Monoclinic Ga4BAs3Sb2 from first principles

The starting structure is that of GaAs (F-43m), with 1/5 of the Ga replaced by B and 2/5 of the As replaced by Sb in one ordered arrangement.

How was it computed?
We optimised the atoms and lattice with plane-wave r2SCAN in VASP, keeping the symmetry. We then ran the hybrid HSE06 (VASP) on the result. For comparison we relaxed it with PBEsol (VASP).

Computing times, on virtual CPUs of a shared Intel Xeon server
Method | k-points | One run
r2SCAN (VASP) | 9×9×9 | not given
r2SCAN (GPAW) | 9×9×9 | 51 min on 8 CPUs
PBEsol (VASP) | 9×9×9 | not given
mBJ (VASP) | 9×9×9 | not given
MVS (VASP) | 9×9×9 | not given
HSE06 (VASP) | 5×5×5 | not given
One run is the wall time to compute the 10-atom cell from scratch, at fixed geometry with those k-points, plus any analysis of its bands, orbitals and charges, which differs between methods.

Spin-orbit coupling is left out of the properties listed below, though the crystal holds Sb.

What does the calculation predict?
Property | Method and value
Band gap (eV) | r2SCAN gives 0.55, HSE06 gives 0.94, PBEsol gives 0.25
Formation energy (eV/atom) | r2SCAN gives −0.210, PBEsol gives −0.099
Volume per atom (Å³) | r2SCAN gives 22.92, PBEsol gives 22.73
Harmonic-mean electron mass (m_e) | r2SCAN gives 0.203
Harmonic-mean hole mass (m_e) | r2SCAN gives 0.11

In r2SCAN the gap is indirect; the valence edge is mainly Sb p and As p. Local-orbital optB88-vdW in the program SIESTA disagrees on the harmonic-mean electron mass, giving 0.032 m_e.

What is known of its stability?
At 0 K, PBEsol finds no imaginary vibration at the zone centre.

Where are the atoms?
The crystal is monoclinic, Cm (No. 8), with a = 13.329 Å, b = 4.006 Å, c = 9.827 Å, β = 119.1°. Its sites are B 2a (0.6017, 0, 0.382); Ga 2a (0.9986, 0, 0.015), 2a (0.1947, 0, 0.795), 2a (0.7934, 0, 0.192), 2a (0.4094, 0, 0.613); As 2a (0.0022, 0, 0.768), 2a (0.5992, 0, 0.168), 2a (0.7942, 0, 0.944); Sb 2a (0.1875, 0, 0.520), 2a (0.4190, 0, 0.352).